Relaxed structures: SrAg2Si2

The amount of Cu in SrAg2Si2 was varied, by putting it in place of one Ag atom in cells of 25 and 10 atoms. In each cell the atoms and the lattice relaxed.

Cu substituting for Ag in SrAg2Si2 (I4/mmm), 10% Cu, relaxed in r2SCAN (VASP):
{"group": "I-4", "cell": {"a": 9.773, "c": 10.42}, "sites": [["Ag", "2b", 0, 0, 0.5], ["Ag", "8g", 0.1013, 0.699, 0.9989], ["Ag", "8g", 0.1018, 0.7002, 0.5005], ["Cu", "2a", 0, 0, 0], ["Si", "4f", 0, 0.5, 0.1384], ["Si", "8g", 0.0952, 0.1904, 0.8666], ["Si", "8g", 0.0982, 0.1985, 0.6415], ["Sr", "2d", 0, 0.5, 0.75], ["Sr", "8g", 0.1005, 0.2007, 0.2486]]}

Cu substituting for Ag in SrAg2Si2 (I4/mmm), 10% Cu, relaxed in PBEsol (VASP):
{"group": "I-4", "cell": {"a": 9.665, "c": 10.326}, "sites": [["Ag", "2b", 0, 0, 0.5], ["Ag", "8g", 0.1012, 0.6989, 0.9989], ["Ag", "8g", 0.1019, 0.7001, 0.5008], ["Cu", "2a", 0, 0, 0], ["Si", "4f", 0, 0.5, 0.1369], ["Si", "8g", 0.0954, 0.1907, 0.8677], ["Si", "8g", 0.0985, 0.1987, 0.6399], ["Sr", "2d", 0, 0.5, 0.75], ["Sr", "8g", 0.1004, 0.2005, 0.2486]]}

Cu substituting for Ag in SrAg2Si2 (I4/mmm), 25% Cu, relaxed in r2SCAN (VASP):
10
Lattice="-2.1767 2.1767 5.1605 2.1767 -2.1767 5.1605 4.3344 4.3344 0" pbc="T T T"
Sr 0.018 0.018 0
Si 2.269 2.184 1.177
Ag 2.172 -0.005 2.58
Ag -0.005 2.172 2.58
Cu 4.339 2.162 2.58
Ag 2.162 4.339 2.58
Si 4.318 4.233 3.983
Sr 2.149 2.149 5.161
Si 4.233 4.318 6.338
Si 2.184 2.269 9.144

Cu substituting for Ag in SrAg2Si2 (I4/mmm), 25% Cu, relaxed in PBEsol (VASP):
10
Lattice="-2.1527 2.1527 5.1224 2.1527 -2.1527 5.1224 4.2849 4.2849 0" pbc="T T T"
Sr 0.015 0.015 0
Si 2.237 2.155 1.181
Ag 2.148 -0.005 2.561
Ag -0.005 2.148 2.561
Cu 4.29 2.137 2.561
Ag 2.137 4.29 2.561
Si 4.272 4.19 3.942
Sr 2.127 2.127 5.122
Si 4.19 4.272 6.303
Si 2.155 2.237 9.064
